Relaxed structures: Be2Hg2STe3

In Be2Hg2STe3, one Be atom in 8 (next to 4 Te) was replaced by Mg, V or Ga. All runs used one cell of 32 atoms, in which the atoms and the lattice relaxed.

Be2Hg2STe3 (Pmm2), relaxed in HSE12:
{"group": "Pmm2", "cell": {"a": 4.096, "b": 4.16, "c": 12.153}, "sites": [["Be", "1a", 0, 0, 0.473], ["Be", "1d", 0.5, 0.5, 0.249], ["Hg", "1a", 0, 0, 0.0429], ["Hg", "1d", 0.5, 0.5, 0.7372], ["S", "1b", 0, 0.5, 0.1682], ["Te", "1b", 0, 0.5, 0.5817], ["Te", "1c", 0.5, 0, 0.3597], ["Te", "1c", 0.5, 0, 0.8884]]}

Mg substituting for Be (next to 4 Te) in Be2Hg2STe3 (Pmm2), 1 in 8, relaxed in r2SCAN:
{"group": "Fmm2", "cell": {"a": 8.474, "b": 16.61, "c": 24.465}, "sites": [["Be", "4a", 0, 0, 0.7632], ["Be", "8c", 0, 0.2463, 0.7648], ["Be", "16e", 0.249, 0.1286, 0.8773], ["Hg", "4a", 0, 0, 0.4763], ["Hg", "4a", 0, 0, 0.9775], ["Hg", "8c", 0, 0.2489, 0.9799], ["Hg", "16e", 0.2464, 0.1296, 0.6295], ["Mg", "4a", 0, 0, 0.2609], ["S", "8b", 0.25, 0.25, 0.4182], ["S", "8d", 0.2499, 0, 0.9156], ["Te", "8b", 0.25, 0.25, 0.2102], ["Te", "8c", 0, 0.1234, 0.8211], ["Te", "8c", 0, 0.1237, 0.0563], ["Te", "8c", 0, 0.1247, 0.5538], ["Te", "8c", 0, 0.1354, 0.3251], ["Te", "8d", 0.2274, 0, 0.7025]]}

Mg substituting for Be (next to 4 Te) in Be2Hg2STe3 (Pmm2), 1 in 8, relaxed in PBEsol:
{"group": "Fmm2", "cell": {"a": 8.41, "b": 16.47, "c": 24.173}, "sites": [["Be", "4a", 0, 0, 0.7636], ["Be", "8c", 0, 0.2461, 0.7648], ["Be", "16e", 0.2487, 0.1277, 0.8777], ["Hg", "4a", 0, 0, 0.4764], ["Hg", "4a", 0, 0, 0.9773], ["Hg", "8c", 0, 0.2488, 0.979], ["Hg", "16e", 0.2465, 0.1298, 0.6294], ["Mg", "4a", 0, 0, 0.2608], ["S", "8b", 0.25, 0.25, 0.4179], ["S", "8d", 0.25, 0, 0.4154], ["Te", "8b", 0.25, 0.25, 0.2106], ["Te", "8c", 0, 0.1232, 0.8214], ["Te", "8c", 0, 0.124, 0.0562], ["Te", "8c", 0, 0.1252, 0.5536], ["Te", "8c", 0, 0.1359, 0.3257], ["Te", "8d", 0.2257, 0, 0.7023]]}

Mg substituting for Be (next to 4 Te) in Be2Hg2STe3 (Pmm2), 1 in 8, relaxed in HSE06:
{"group": "Fmm2", "cell": {"a": 8.45, "b": 16.59, "c": 24.373}, "sites": [["Be", "4a", 0, 0, 0.2367], ["Be", "8c", 0, 0.2461, 0.2355], ["Be", "16e", 0.2489, 0.1285, 0.123], ["Hg", "4a", 0, 0, 0.0223], ["Hg", "4a", 0, 0, 0.5232], ["Hg", "8c", 0, 0.2492, 0.0201], ["Hg", "16e", 0.2468, 0.1292, 0.3704], ["Mg", "4a", 0, 0, 0.7387], ["S", "8b", 0.25, 0.25, 0.0817], ["S", "8d", 0.2499, 0, 0.5843], ["Te", "8b", 0.25, 0.25, 0.29], ["Te", "8c", 0, 0.1234, 0.1791], ["Te", "8c", 0, 0.1239, 0.9438], ["Te", "8c", 0, 0.1249, 0.446], ["Te", "8c", 0, 0.136, 0.675], ["Te", "8d", 0.227, 0, 0.2974]]}

Mg substituting for Be (next to 4 Te) in Be2Hg2STe3 (Pmm2), 1 in 8, relaxed in HSE12:
{"group": "Fmm2", "cell": {"a": 8.44, "b": 16.58, "c": 24.317}, "sites": [["Be", "4a", 0, 0, 0.7633], ["Be", "8c", 0, 0.2461, 0.7644], ["Be", "16e", 0.2489, 0.1285, 0.8771], ["Hg", "4a", 0, 0, 0.4769], ["Hg", "4a", 0, 0, 0.9777], ["Hg", "8c", 0, 0.2491, 0.9799], ["Hg", "16e", 0.2469, 0.1291, 0.6295], ["Mg", "4a", 0, 0, 0.2613], ["S", "8b", 0.25, 0.25, 0.4186], ["S", "8d", 0.2499, 0, 0.416], ["Te", "8b", 0.25, 0.25, 0.2097], ["Te", "8c", 0, 0.1234, 0.8209], ["Te", "8c", 0, 0.1239, 0.0562], ["Te", "8c", 0, 0.1249, 0.554], ["Te", "8c", 0, 0.1359, 0.325], ["Te", "8d", 0.2271, 0, 0.7024]]}

V substituting for Be (next to 4 Te) in Be2Hg2STe3 (Pmm2), 1 in 8, spin-polarized, relaxed in r2SCAN:
{"group": "Fmm2", "cell": {"a": 8.542, "b": 16.509, "c": 24.314}, "sites": [["Be", "4a", 0, 0, 0.7655], ["Be", "8c", 0, 0.2481, 0.7652], ["Be", "16e", 0.2498, 0.127, 0.3768], ["Hg", "4a", 0, 0, 0.4761], ["Hg", "4a", 0, 0, 0.9776], ["Hg", "8c", 0, 0.2484, 0.9788], ["Hg", "16e", 0.246, 0.1292, 0.6297], ["S", "8b", 0.25, 0.25, 0.4176], ["S", "8d", 0.2495, 0, 0.9161], ["Te", "8b", 0.25, 0.25, 0.2109], ["Te", "8c", 0, 0.1239, 0.0572], ["Te", "8c", 0, 0.1245, 0.822], ["Te", "8c", 0, 0.125, 0.5542], ["Te", "8c", 0, 0.1298, 0.3234], ["Te", "8d", 0.2225, 0, 0.7049], ["V", "4a", 0, 0, 0.2543]]}

V substituting for Be (next to 4 Te) in Be2Hg2STe3 (Pmm2), 1 in 8, spin-polarized, relaxed in PBEsol:
{"group": "Fmm2", "cell": {"a": 8.425, "b": 16.335, "c": 24.162}, "sites": [["Be", "4a", 0, 0, 0.7657], ["Be", "8c", 0, 0.2475, 0.7642], ["Be", "16e", 0.249, 0.1265, 0.877], ["Hg", "4a", 0, 0, 0.4761], ["Hg", "4a", 0, 0, 0.9774], ["Hg", "8c", 0, 0.2497, 0.9781], ["Hg", "16e", 0.2475, 0.1283, 0.6298], ["S", "8b", 0.25, 0.25, 0.4169], ["S", "8d", 0.2494, 0, 0.9155], ["Te", "8b", 0.25, 0.25, 0.2106], ["Te", "8c", 0, 0.1244, 0.0565], ["Te", "8c", 0, 0.1245, 0.8216], ["Te", "8c", 0, 0.1247, 0.5546], ["Te", "8c", 0, 0.1308, 0.3233], ["Te", "8d", 0.2296, 0, 0.7064], ["V", "4a", 0, 0, 0.2584]]}

V substituting for Be (next to 4 Te) in Be2Hg2STe3 (Pmm2), 1 in 8, spin-polarized, relaxed in HSE06:
{"group": "Fmm2", "cell": {"a": 8.524, "b": 16.508, "c": 24.213}, "sites": [["Be", "4a", 0, 0, 0.2344], ["Be", "8c", 0, 0.2477, 0.235], ["Be", "16e", 0.2498, 0.1273, 0.6233], ["Hg", "4a", 0, 0, 0.0223], ["Hg", "4a", 0, 0, 0.5235], ["Hg", "8c", 0, 0.2485, 0.021], ["Hg", "16e", 0.2461, 0.129, 0.3703], ["S", "8b", 0.25, 0.25, 0.0821], ["S", "8d", 0.2497, 0, 0.0837], ["Te", "8b", 0.25, 0.25, 0.2893], ["Te", "8c", 0, 0.1239, 0.9428], ["Te", "8c", 0, 0.1244, 0.1782], ["Te", "8c", 0, 0.1252, 0.4457], ["Te", "8c", 0, 0.1311, 0.6765], ["Te", "8d", 0.2206, 0, 0.2956], ["V", "4a", 0, 0, 0.7455]]}

V substituting for Be (next to 4 Te) in Be2Hg2STe3 (Pmm2), 1 in 8, spin-polarized, relaxed in HSE12:
{"group": "Fmm2", "cell": {"a": 8.515, "b": 16.508, "c": 24.166}, "sites": [["Be", "4a", 0, 0, 0.2345], ["Be", "8c", 0, 0.2475, 0.235], ["Be", "16e", 0.2498, 0.1274, 0.6232], ["Hg", "4a", 0, 0, 0.0223], ["Hg", "4a", 0, 0, 0.5233], ["Hg", "8c", 0, 0.2483, 0.0209], ["Hg", "16e", 0.246, 0.1291, 0.3704], ["S", "8b", 0.25, 0.25, 0.0818], ["S", "8d", 0.2498, 0, 0.0835], ["Te", "8b", 0.25, 0.25, 0.2895], ["Te", "8c", 0, 0.1238, 0.9429], ["Te", "8c", 0, 0.1243, 0.1781], ["Te", "8c", 0, 0.1254, 0.4458], ["Te", "8c", 0, 0.1314, 0.6763], ["Te", "8d", 0.2201, 0, 0.2961], ["V", "4a", 0, 0, 0.7455]]}

Ga substituting for Be (next to 4 Te) in Be2Hg2STe3 (Pmm2), 1 in 8, relaxed in r2SCAN:
{"group": "Fmm2", "cell": {"a": 8.485, "b": 16.38, "c": 24.719}, "sites": [["Be", "4a", 0, 0, 0.7656], ["Be", "8c", 0, 0.2474, 0.7641], ["Be", "16e", 0.247, 0.1257, 0.8772], ["Ga", "4a", 0, 0, 0.2597], ["Hg", "4a", 0, 0, 0.4767], ["Hg", "4a", 0, 0, 0.9773], ["Hg", "8c", 0, 0.2497, 0.4785], ["Hg", "16e", 0.249, 0.1312, 0.6288], ["S", "8b", 0.25, 0.25, 0.4167], ["S", "8d", 0.2499, 0, 0.9155], ["Te", "8b", 0.25, 0.25, 0.2113], ["Te", "8c", 0, 0.1243, 0.0564], ["Te", "8c", 0, 0.1244, 0.8215], ["Te", "8c", 0, 0.1246, 0.5553], ["Te", "8c", 0, 0.1317, 0.3243], ["Te", "8d", 0.2293, 0, 0.7047]]}

Ga substituting for Be (next to 4 Te) in Be2Hg2STe3 (Pmm2), 1 in 8, relaxed in PBEsol:
{"group": "Fmm2", "cell": {"a": 8.432, "b": 16.264, "c": 24.341}, "sites": [["Be", "4a", 0, 0, 0.7664], ["Be", "8c", 0, 0.2475, 0.7644], ["Be", "16e", 0.2477, 0.1255, 0.8775], ["Ga", "4a", 0, 0, 0.2576], ["Hg", "4a", 0, 0, 0.4765], ["Hg", "4a", 0, 0, 0.9769], ["Hg", "8c", 0, 0.2495, 0.9779], ["Hg", "16e", 0.2481, 0.131, 0.6289], ["S", "8b", 0.25, 0.25, 0.4167], ["S", "8d", 0.2499, 0, 0.4158], ["Te", "8b", 0.25, 0.25, 0.2117], ["Te", "8c", 0, 0.1241, 0.0566], ["Te", "8c", 0, 0.1244, 0.822], ["Te", "8c", 0, 0.1252, 0.5548], ["Te", "8c", 0, 0.1317, 0.3247], ["Te", "8d", 0.2235, 0, 0.7041]]}

Ga substituting for Be (next to 4 Te) in Be2Hg2STe3 (Pmm2), 1 in 8, relaxed in HSE06:
{"group": "Fmm2", "cell": {"a": 8.47, "b": 16.364, "c": 24.605}, "sites": [["Be", "4a", 0, 0, 0.7658], ["Be", "8c", 0, 0.2472, 0.7641], ["Be", "16e", 0.2473, 0.1256, 0.877], ["Ga", "4a", 0, 0, 0.2591], ["Hg", "4a", 0, 0, 0.4768], ["Hg", "4a", 0, 0, 0.9771], ["Hg", "8c", 0, 0.2498, 0.9788], ["Hg", "16e", 0.2487, 0.1311, 0.6289], ["S", "8b", 0.25, 0.25, 0.417], ["S", "8d", 0.2497, 0, 0.4156], ["Te", "8b", 0.25, 0.25, 0.2113], ["Te", "8c", 0, 0.124, 0.0567], ["Te", "8c", 0, 0.1244, 0.8214], ["Te", "8c", 0, 0.1247, 0.5553], ["Te", "8c", 0, 0.132, 0.3241], ["Te", "8d", 0.2272, 0, 0.7046]]}
